Crystal record: Pb2SnS2Te (C2/c)

Pb2SnS2Te was modelled from Pb2SnS2Te (Immm; itself made from PbS by substitution) by rearranging the S and Te atoms into a pattern of space group C2/c.

PBEsol: plane-wave DFT (VASP), gave the structure
HSE06: hybrid DFT (VASP), at the PBEsol geometry
MACE-MPA-0: machine-learned potential, relaxed for itself

Computing times, on virtual CPUs of a shared server
Method | k-points | One run
PBEsol (VASP) | 5×5×4 | 3.6 min on 4 CPUs
r2SCAN+rVV10 (VASP) | 5×5×4 | 12 min on 2 CPUs
HSE06 (VASP) | 3×3×2 | 20 min on 2 CPUs
MACE-MPA-0 | n/a | under 1 s on 1 CPU
One run is the wall time to compute the 12-atom cell from scratch, at fixed geometry with those k-points, plus any analysis of its bands, orbitals and charges, which differs between methods.

A machine-learned potential finds that this structure, once disturbed, distorts and gains at least 15 meV per atom. Spin-orbit coupling is left out of the properties listed below, though the crystal holds Pb and Te. The formation energy's elemental references include the S8 molecule.

Property | PBEsol | HSE06 | MACE-MPA-0
Band gap (eV) | 0.06 | 0.54 | n/a
Formation energy (eV/atom) | −0.418 | n/a | −0.422
Volume per atom (Å³) | 27.59 | n/a | 29.29
Bulk modulus (GPa) | n/a | n/a | 40

The PBEsol gap is so narrow that the bands may be crossed or inverted.

The polar vibrations of monochalcogenides of Ge, Sn or Pb are sensitive to the pseudopotential, the basis and, with a narrow gap or none, the k-mesh. Under one functional, two programs can differ on them by tens of cm⁻¹, and even on whether the cell is stable, so a difference between methods needn't come from the functional. At 0 K, local-orbital LDA in the program CP2K finds it unstable, with imaginary vibration at the zone centre (down to 87i cm⁻¹). In PBEsol another ordering, of space group C2/m, lies 9 meV/atom lower.

The crystal is monoclinic (C2/c). Its primitive cell in POSCAR format:
Pb2SnS2Te
1.0
3.0148 -2.0996 -6.4875
-3.0148 2.0996 -6.4875
6.0606 4.2437 0
S Te Sn Pb
4 2 2 4
Direct
0.5948 0.0948 0.75
0.4052 0.9052 0.25
0.2379 0.7379 0.75
0.7621 0.2621 0.25
0.0782 0.5782 0.25
0.9218 0.4218 0.75
0 0 0.5
0.5 0.5 0
0.3677 0.317 0.5014
0.817 0.8677 0.9986
0.183 0.1323 0.0014
0.6323 0.683 0.4986